Tetragonal CoNiCu from first principles

The starting structure is that of Ni (Fm-3m), with 1/3 of the Ni replaced by Cu and 1/3 of the Ni replaced by Co in one ordered arrangement.

How was it computed?
The DFT code relaxed the cell in PBEsol, with the DFT code's soft PAW datasets, plane waves to 420 eV, Gaussian smearing of 0.1 eV. That geometry also served for r2SCAN. A copy was also relaxed with the machine-learned potential MACE-MPA-0.

Computing times, on virtual CPUs of a shared Intel Xeon (Granite Rapids) server
Method | k-points | One run
PBEsol | 14×14×14 | 46 s on 6 CPUs
r2SCAN | 14×14×14 | 3.3 min on 2 CPUs
MACE-MPA-0 | n/a | under 1 s on 1 CPU
One run is the wall time to compute the 3-atom cell from scratch, at fixed geometry with those k-points, plus any analysis of its bands, orbitals and charges, which differs between methods.

Bulk CoNiCu was computed with parallel spins. At its relaxed geometry under PBEsol, the lower of two antiparallel starts ends within 15 meV per magnetic atom, so the true order is left open.

What does the calculation predict?
Method | Formation energy (eV/atom) | Spin moment per atom (μB) | Volume per atom (Å³) | Bulk modulus (GPa)
PBEsol | 0.064 | 0.73 | 10.71 | n/a
MACE-MPA-0 | 0.061 | n/a | 11.31 | 172
r2SCAN | n/a | 0.82 | n/a | n/a

It has no band gap in PBEsol, and the states at the Fermi level are mainly Co d and Ni d.

What is known of its stability?
At 0 K, MACE-MPA-0 finds no imaginary vibration in a supercell of 48 atoms. In PBEsol it is unstable against its elements.

Where are the atoms?
The crystal is tetragonal (I4mm). Its primitive cell in JSON:
{"lattice_angstrom": [[0.0, -2.4649, 0.0], [-2.4649, 0.0, 0.0], [1.2324, -1.2324, -5.2876]], "species": ["Co", "Ni", "Cu"], "fractional": [[0.3285, 0.6715, 0.343], [0.6711, 0.3289, 0.6577], [0.0004, 0.9996, 0.9993]]}